Computed properties of BaSr2Ca15 (C2/m)

BaSr2Ca15 was derived from Sr (Fm-3m) by replacing 83.3% of the Sr by Ca in an ordered pattern, then replacing 33.3% of the Sr by Ba in an ordered pattern.

Our DFT code relaxed the cell in r2SCAN, with our DFT code's soft PAW datasets, plane waves to 500 eV, Gaussian smearing of 0.1 eV. A copy was also relaxed with PBE (our DFT code) and the machine-learned potential MACE-MPA-0.

Computing times, on virtual CPUs of a shared Intel Xeon (Granite Rapids) server
Method | k-points | One run
r2SCAN (our DFT code) | 4×4×3 | 1.7 min on 2 CPUs
r2SCAN (VASP) | 4×4×3 | not given
PBE (our DFT code) | 4×4×3 | 48 s on 2 CPUs
r2SCAN+SOC (our DFT code) | 4×4×3 | 7 min on 8 CPUs
MACE-MPA-0 | n/a | under 1 s on 1 CPU
One run is the wall time to compute the 18-atom cell from scratch, at fixed geometry with those k-points, plus any analysis of its bands, orbitals and charges, which differs between methods.

The density of states is a broadened average over interpolated bands, and can be 20% or more from the value at the Fermi level itself.

{"space_group": "C2/m (No. 12)", "abc_angstrom": [13.302, 12.008, 11.356], "angles": [90, 115.24, 90], "sites": [["Ca", "4i", 0.3353, 0, 0.1679], ["Ca", "2c", 0, 0, 0.5], ["Ca", "8j", 0.3313, 0.3275, 0.1679], ["Ca", "4h", 0, 0.3292, 0.5], ["Ca", "4g", 0, 0.3346, 0], ["Ca", "8j", 0.1669, 0.1677, 0.3358], ["Ba", "2a", 0, 0, 0], ["Sr", "4i", 0.3327, 0, 0.6665]]}

Formation energy (eV/atom): r2SCAN gives 0.016, PBE gives 0.016, MACE-MPA-0 gives 0.014
Volume per atom (Å³): r2SCAN gives 45.58, PBE gives 44.49, MACE-MPA-0 gives 44.79
Bulk modulus (GPa): MACE-MPA-0 gives 16
Density of states within 0.4 eV of E_F (states/eV per atom): r2SCAN gives 1.11, PBE gives 1.24

It has no band gap in r2SCAN, and the states at the Fermi level are mainly Ca d.

At 0 K, MACE-MPA-0 finds no imaginary vibration in a supercell of 72 atoms.